Relaxed structures: WMo2

In WMo2, every Mo atom was replaced by Nb, Ru or Ta. Each began in the structure of WMo2, and the atoms and the lattice relaxed within its symmetry.

WNb2 (P-1), relaxed in HISS:
{"group": "P-1", "cell": {"a": 2.759, "b": 5.431, "c": 7.122, "alpha": 76.86, "beta": 81.45, "gamma": 80.82}, "sites": [["Nb", "2i", 0.2483, 0.2446, 0.502], ["Nb", "2i", 0.4142, 0.4144, 0.8373], ["W", "2i", 0.0829, 0.0822, 0.1632]]}

WRu2 (P-1), unstable to distortion according to a learned potential, relaxed in PBEsol:
{"group": "P-1", "cell": {"a": 2.717, "b": 5.209, "c": 6.57, "alpha": 75.62, "beta": 78.2, "gamma": 74.89}, "sites": [["Ru", "2i", 0.1332, 0.2507, 0.4815], ["Ru", "2i", 0.4003, 0.3749, 0.8253], ["W", "2i", 0.1463, 0.9004, 0.8299]]}

WRu2 (P-1), unstable to distortion according to a learned potential, relaxed in r2SCAN+SOC:
{"group": "P-1", "cell": {"a": 2.728, "b": 5.236, "c": 6.575, "alpha": 76.05, "beta": 78.6, "gamma": 74.98}, "sites": [["Ru", "2i", 0.1297, 0.2517, 0.4824], ["Ru", "2i", 0.3993, 0.3789, 0.8272], ["W", "2i", 0.1924, 0.9035, 0.8295]]}

WRu2 (P-1), unstable to distortion according to a learned potential, relaxed in HSE06:
{"group": "P-1", "cell": {"a": 2.714, "b": 5.21, "c": 6.542, "alpha": 75.98, "beta": 78.68, "gamma": 74.91}, "sites": [["Ru", "2i", 0.1303, 0.2511, 0.4839], ["Ru", "2i", 0.4046, 0.379, 0.8244], ["W", "2i", 0.2064, 0.9025, 0.8305]]}

WRu2 (P-1), unstable to distortion according to a learned potential, relaxed in HISS:
{"group": "P-1", "cell": {"a": 2.702, "b": 5.189, "c": 6.532, "alpha": 97.94, "beta": 101.69, "gamma": 104.86}, "sites": [["Ru", "2i", 0.2179, 0.6165, 0.8242], ["Ru", "2i", 0.3802, 0.2513, 0.5137], ["W", "2i", 0.1435, 0.9033, 0.169]]}

WTa2 (P-1), relaxed in HISS:
{"group": "P-1", "cell": {"a": 2.837, "b": 5.368, "c": 7.089, "alpha": 77.27, "beta": 81.68, "gamma": 79.79}, "sites": [["Ta", "2i", 0.2307, 0.2445, 0.5022], ["Ta", "2i", 0.4047, 0.4145, 0.8369], ["W", "2i", 0.0792, 0.0833, 0.1642]]}

WNb2 (P-1), held on the lattice of WMo2, relaxed in HISS:
{"group": "P-1", "cell": {"a": 2.717, "b": 5.203, "c": 6.849, "alpha": 77.96, "beta": 82.3, "gamma": 79.96}, "sites": [["Nb", "2i", 0.2507, 0.2462, 0.5014], ["Nb", "2i", 0.416, 0.4163, 0.8361], ["W", "2i", 0.0834, 0.0817, 0.1639]]}
